Relaxed structures: MoSeTe

In MoSeTe, one Se atom in 8 was replaced by S or Bi. All runs used one cell of 24 atoms, in which the atoms and the lattice relaxed.

S substituting for Se in MoSeTe (P-3m1), 1 in 8, relaxed in PBE+D3(BJ) (VASP):
{"group": "P3m1", "cell": {"a": 6.755, "c": 13.201}, "sites": [["Mo", "1a", 0, 0, 0.7354], ["Mo", "1b", "1/3", "2/3", 0.2661], ["Mo", "3d", 0.3287, 0.1644, 0.266], ["Mo", "3d", 0.5001, 0.0002, 0.7351], ["S", "1a", 0, 0, 0.3767], ["Se", "1b", "1/3", "2/3", 0.6121], ["Se", "3d", 0.3326, 0.1663, 0.6119], ["Se", "3d", 0.5002, 0.0003, 0.3891], ["Te", "1a", 0, 0, 0.121], ["Te", "1b", "1/3", "2/3", 0.8773], ["Te", "3d", 0.3337, 0.1668, 0.8774], ["Te", "3d", 0.5002, 0.0005, 0.1244]]}

Bi substituting for Se in MoSeTe (P-3m1), 1 in 8, relaxed in PBE+D3(BJ) (VASP):
{"group": "P3m1", "cell": {"a": 6.797, "c": 13.287}, "sites": [["Bi", "1a", 0, 0, 0.4118], ["Mo", "1a", 0, 0, 0.7368], ["Mo", "1b", "1/3", "2/3", 0.262], ["Mo", "3d", 0.0009, 0.5005, 0.7365], ["Mo", "3d", 0.3387, 0.1693, 0.26], ["Se", "1b", "1/3", "2/3", 0.6142], ["Se", "3d", 0.001, 0.5005, 0.3825], ["Se", "3d", 0.3336, 0.1668, 0.6156], ["Te", "1a", 0, 0, 0.124], ["Te", "1b", "1/3", "2/3", 0.8777], ["Te", "3d", 0.001, 0.5005, 0.1189], ["Te", "3d", 0.3332, 0.1666, 0.8777]]}
